Relaxed structures: Fe8Si

In Fe8Si, the spins of the Fe atoms were started parallel, alternating in sign from one plane of Fe to the next, or absent. The atoms, the lattice and the sizes of the moments relaxed in each state.

Fe8Si (I4/mmm), spins ferromagnetic, relaxed in r2SCAN (doubtful):
{"group": "I4/mmm", "cell": {"a": 7.334, "c": 3.929}, "sites": [["Fe", "8h", 0.1635, 0.1635, 0.5], ["Fe", "8i", 0, 0.329, 0], ["Si", "2a", 0, 0, 0]]}

Fe8Si (I4/mmm), no spin, relaxed in PBEsol:
{"group": "I4/mmm", "cell": {"a": 7.261, "c": 3.429}, "sites": [["Fe", "8h", 0.1728, 0.1728, 0.5], ["Fe", "8i", 0, 0.3402, 0], ["Si", "2a", 0, 0, 0]]}

Fe8Si (I4/mmm), no spin, relaxed in r2SCAN:
{"group": "I4/mmm", "cell": {"a": 7.271, "c": 3.435}, "sites": [["Fe", "8h", 0.1729, 0.1729, 0.5], ["Fe", "8i", 0, 0.3404, 0], ["Si", "2a", 0, 0, 0]]}

Fe8Si (I4/mmm), no spin, relaxed in HSE12s:
{"group": "I4/mmm", "cell": {"a": 7.261, "c": 3.542}, "sites": [["Fe", "8h", 0.1677, 0.1677, 0.5], ["Fe", "8i", 0, 0.335, 0], ["Si", "2a", 0, 0, 0]]}

Fe8Si (I4/mmm), no spin, relaxed in HSE06:
{"group": "I4/mmm", "cell": {"a": 7.261, "c": 3.421}, "sites": [["Fe", "8h", 0.1731, 0.1731, 0.5], ["Fe", "8i", 0, 0.3418, 0], ["Si", "2a", 0, 0, 0]]}
